Relaxed structures: TaNO

Biaxial strain was applied to TaNO in the (001) plane. Positive strain is tensile. The atoms and the rest of the lattice relaxed, so that the only stress is the imposed one.

TaNO (I41md), relaxed in LC-ωPBE (VASP):
{"group": "I4_1md", "cell": {"a": 3.892, "c": 10.192}, "sites": [["N", "4a", 0, 0, 0.1872], ["O", "4a", 0, 0, 0.7728], ["Ta", "4a", 0, 0, 0.9975]]}

TaNO (I41md), -1.5% biaxial strain in the (001) plane, relaxed in r2SCAN (VASP):
{"group": "I4_1md", "cell": {"a": 3.855, "c": 10.531}, "sites": [["N", "4a", 0, 0, 0.1848], ["O", "4a", 0, 0, 0.7743], ["Ta", "4a", 0, 0, 0.9984]]}

TaNO (I41md), -1.5% biaxial strain in the (001) plane, relaxed in PBEsol (Quantum ESPRESSO):
{"group": "I4_1md", "cell": {"a": 3.852, "c": 10.445}, "sites": [["N", "4a", 0, 0, 0.1855], ["O", "4a", 0, 0, 0.7742], ["Ta", "4a", 0, 0, 0.9978]]}

TaNO (I41md), -1.5% biaxial strain in the (001) plane, relaxed in MS0 (VASP):
{"group": "I4_1md", "cell": {"a": 3.844, "c": 10.571}, "sites": [["N", "4a", 0, 0, 0.1844], ["O", "4a", 0, 0, 0.7736], ["Ta", "4a", 0, 0, 0.9995]]}

TaNO (I41md), -1.5% biaxial strain in the (001) plane, relaxed in LC-ωPBE (VASP):
{"group": "I4_1md", "cell": {"a": 3.833, "c": 10.412}, "sites": [["N", "4a", 0, 0, 0.1845], ["O", "4a", 0, 0, 0.7762], ["Ta", "4a", 0, 0, 0.9968]]}

TaNO (I41md), -1.5% biaxial strain in the (001) plane, relaxed in optB88-vdW (SIESTA):
{"group": "I4_1md", "cell": {"a": 3.875, "c": 10.582}, "sites": [["N", "4a", 0, 0, 0.1856], ["O", "4a", 0, 0, 0.7717], ["Ta", "4a", 0, 0, 0.0002]]}

TaNO (I41md), -3% biaxial strain in the (001) plane, relaxed in r2SCAN (VASP):
{"group": "I4_1md", "cell": {"a": 3.796, "c": 10.778}, "sites": [["N", "4a", 0, 0, 0.1817], ["O", "4a", 0, 0, 0.7788], ["Ta", "4a", 0, 0, 0.997]]}

TaNO (I41md), -3% biaxial strain in the (001) plane, relaxed in PBEsol (Quantum ESPRESSO):
{"group": "I4_1md", "cell": {"a": 3.793, "c": 10.705}, "sites": [["N", "4a", 0, 0, 0.1821], ["O", "4a", 0, 0, 0.779], ["Ta", "4a", 0, 0, 0.9964]]}

TaNO (I41md), -3% biaxial strain in the (001) plane, relaxed in MS0 (VASP):
{"group": "I4_1md", "cell": {"a": 3.785, "c": 10.819}, "sites": [["N", "4a", 0, 0, 0.1812], ["O", "4a", 0, 0, 0.7786], ["Ta", "4a", 0, 0, 0.9977]]}

TaNO (I41md), -3% biaxial strain in the (001) plane, relaxed in LC-ωPBE (VASP):
{"group": "I4_1md", "cell": {"a": 3.775, "c": 10.65}, "sites": [["N", "4a", 0, 0, 0.1816], ["O", "4a", 0, 0, 0.7803], ["Ta", "4a", 0, 0, 0.9955]]}

TaNO (I41md), -3% biaxial strain in the (001) plane, relaxed in optB88-vdW (SIESTA):
{"group": "I4_1md", "cell": {"a": 3.816, "c": 10.834}, "sites": [["N", "4a", 0, 0, 0.1821], ["O", "4a", 0, 0, 0.7772], ["Ta", "4a", 0, 0, 0.9982]]}

TaNO (I41md), -4.5% biaxial strain in the (001) plane, relaxed in r2SCAN (VASP):
{"group": "I4_1md", "cell": {"a": 3.737, "c": 11.032}, "sites": [["N", "4a", 0, 0, 0.1788], ["O", "4a", 0, 0, 0.7833], ["Ta", "4a", 0, 0, 0.9954]]}

TaNO (I41md), -4.5% biaxial strain in the (001) plane, relaxed in PBEsol (Quantum ESPRESSO):
{"group": "I4_1md", "cell": {"a": 3.734, "c": 10.967}, "sites": [["N", "4a", 0, 0, 0.179], ["O", "4a", 0, 0, 0.7837], ["Ta", "4a", 0, 0, 0.9948]]}

TaNO (I41md), -4.5% biaxial strain in the (001) plane, relaxed in MS0 (VASP):
{"group": "I4_1md", "cell": {"a": 3.727, "c": 11.074}, "sites": [["N", "4a", 0, 0, 0.1783], ["O", "4a", 0, 0, 0.7833], ["Ta", "4a", 0, 0, 0.9958]]}

TaNO (I41md), -4.5% biaxial strain in the (001) plane, relaxed in LC-ωPBE (VASP):
{"group": "I4_1md", "cell": {"a": 3.717, "c": 10.897}, "sites": [["N", "4a", 0, 0, 0.1789], ["O", "4a", 0, 0, 0.7843], ["Ta", "4a", 0, 0, 0.9942]]}

TaNO (I41md), -4.5% biaxial strain in the (001) plane, relaxed in optB88-vdW (SIESTA):
{"group": "I4_1md", "cell": {"a": 3.757, "c": 11.101}, "sites": [["N", "4a", 0, 0, 0.1789], ["O", "4a", 0, 0, 0.7825], ["Ta", "4a", 0, 0, 0.9961]]}

TaNO (I41md), -4.5% biaxial strain in the (001) plane, other dimensions held, relaxed in r2SCAN (VASP):
{"group": "I4_1md", "cell": {"a": 3.737, "c": 10.302}, "sites": [["N", "4a", 0, 0, 0.185], ["O", "4a", 0, 0, 0.7776], ["Ta", "4a", 0, 0, 0.9949]]}

TaNO (I41md), -4.5% biaxial strain in the (001) plane, other dimensions held, relaxed in PBEsol (Quantum ESPRESSO):
{"group": "I4_1md", "cell": {"a": 3.734, "c": 10.205}, "sites": [["N", "4a", 0, 0, 0.1859], ["O", "4a", 0, 0, 0.7772], ["Ta", "4a", 0, 0, 0.9944]]}

TaNO (I41md), -4.5% biaxial strain in the (001) plane, other dimensions held, relaxed in MS0 (VASP):
{"group": "I4_1md", "cell": {"a": 3.727, "c": 10.343}, "sites": [["N", "4a", 0, 0, 0.1843], ["O", "4a", 0, 0, 0.7778], ["Ta", "4a", 0, 0, 0.9953]]}

TaNO (I41md), -4.5% biaxial strain in the (001) plane, other dimensions held, relaxed in LC-ωPBE (VASP):
{"group": "I4_1md", "cell": {"a": 3.717, "c": 10.192}, "sites": [["N", "4a", 0, 0, 0.1851], ["O", "4a", 0, 0, 0.7785], ["Ta", "4a", 0, 0, 0.9939]]}

TaNO (I41md), -4.5% biaxial strain in the (001) plane, other dimensions held, relaxed in optB88-vdW (SIESTA):
{"group": "I4_1md", "cell": {"a": 3.757, "c": 10.346}, "sites": [["N", "4a", 0, 0, 0.1853], ["O", "4a", 0, 0, 0.7763], ["Ta", "4a", 0, 0, 0.9958]]}
